Co4Ag4Cu3Ru (Cm)

Co4Ag4Cu3Ru was derived from CoAgCu (P2/m; itself made from Cu by substitution) by replacing 25% of the Cu by Ru in an ordered pattern.

How was it computed?
We optimised the atoms and lattice with plane-wave r2SCAN, keeping the symmetry. We then ran the hybrid HSE06 on the result. For comparison we relaxed it with PBEsol.

Computing times, on virtual CPUs of a shared AMD EPYC server
Method | k-points | One run
r2SCAN | 8×8×8 | 3 min on 8 CPUs
PBEsol | 8×8×8 | 2.6 min on 4 CPUs
HSE06 | 8×8×8 | 8.9 min on 16 CPUs
One run is the wall time to compute the 12-atom cell from scratch, at fixed geometry with those k-points, plus any analysis of its bands, orbitals and charges, which differs between methods.

r2SCAN tends to overstate a metal's moments. HSE06 tends to make a metal's bands too wide and its moments too large, so a GGA is often nearer to measurement. The density of states is a broadened average over interpolated bands, and can be 20% or more from the value at the Fermi level itself. Bulk Co4Ag4Cu3Ru was computed with parallel spins. At its relaxed geometry under PBEsol, the lower of two antiparallel starts ends within 15 meV per magnetic atom, so the true order is left open.

What does the calculation predict?
Property | r2SCAN | HSE06 | PBEsol
Formation energy (eV/atom) | 0.312 | n/a | 0.346
Spin moment per atom (μB) | 0.77 | 0.83 | 0.63
Volume per atom (Å³) | 13.75 | n/a | 13.20
Density of states within 0.4 eV of E_F (states/eV per atom) | 0.57 | 0.30 | 0.90

It has no band gap in r2SCAN. It has none in HSE06 either.

What is known of its stability?
At 0 K, the machine-learned potential MACE-MPA-0 finds it unstable, with imaginary vibration at the zone centre (down to 39i cm⁻¹). In r2SCAN it is unstable against its elements.

Where are the atoms?
data_Co4Ag4Cu3Ru
_symmetry_space_group_name_H-M 'Cm'
_symmetry_Int_Tables_number 8
_cell_length_a 9.009
_cell_length_b 5.475
_cell_length_c 7.618
_cell_angle_alpha 90
_cell_angle_beta 118.58
_cell_angle_gamma 90
loop_
_atom_site_label
_atom_site_fract_x
_atom_site_fract_y
_atom_site_fract_z
Co1 0.2468 0.2403 0.0032
Co2 0.495 0 0.9913
Co3 0.0128 0 0.9974
Ru1 0.7173 0 0.737
Cu1 0.2017 0 0.6998
Cu2 0.7919 0 0.291
Cu3 0.2983 0 0.3034
Ag1 0.0653 0.2499 0.3462
Ag2 0.4293 0.2517 0.6406